K5Na3O4 (P-43m)

K5Na3O4 was derived from Na2O (Fm-3m) by replacing 62.5% of the Na by K in an ordered pattern.

How was it computed?
Structure relaxed by PBEsol in the program VASP. Relaxed separately: the machine-learned potential PET-OMAD-S and PBE (GPAW).

Computing times, on virtual CPUs of a shared server
Method | k-points | One run
PBEsol (VASP) | 4×4×4 | not given
PBE (GPAW) | 4×4×4 | 2.1 min on 2 CPUs
PET-OMAD-S | n/a | under 1 s on 1 CPU
One run is the wall time to compute the 12-atom cell from scratch, at fixed geometry with those k-points, plus any analysis of its bands, orbitals and charges, which differs between methods.

A machine-learned potential finds that this structure, once disturbed, distorts and gains at least 34 meV per atom.

Where are the atoms?
The crystal is cubic (P-43m). Its primitive cell in extended XYZ format, in Å:
12
Lattice="-6.0968 0 0 0 0 6.0968 0 6.0968 0" pbc="T T T"
O -0.031 6.066 0.031
O -0.031 3.08 3.017
O -3.017 3.08 0.031
O -3.017 6.066 3.017
K -4.573 1.524 1.524
K -4.573 4.573 4.573
K -1.524 4.573 1.524
K -1.524 1.524 4.573
K -4.573 1.524 4.573
Na -1.524 4.573 4.573
Na -1.524 1.524 1.524
Na -4.573 4.573 1.524

What does the calculation predict?
Band gap (eV): PBEsol gives 1.71, PBE gives 1.64
Formation energy (eV/atom): PBEsol gives −1.080, PBE gives −1.015
Volume per atom (Å³): PBEsol gives 18.89, PET-OMAD-S gives 18.79, PBE gives 19.85
Harmonic-mean electron mass (m_e): PBEsol gives 0.373, PBE gives 0.375
Long-wavelength refractive index: PBEsol gives 1.81

In PBEsol the gap is direct in this ordered cell; the valence edge is mainly O p; the conduction edge is mainly Na s, K s and O s.

What is known of its stability?
At 0 K, PBEsol finds it unstable against strain.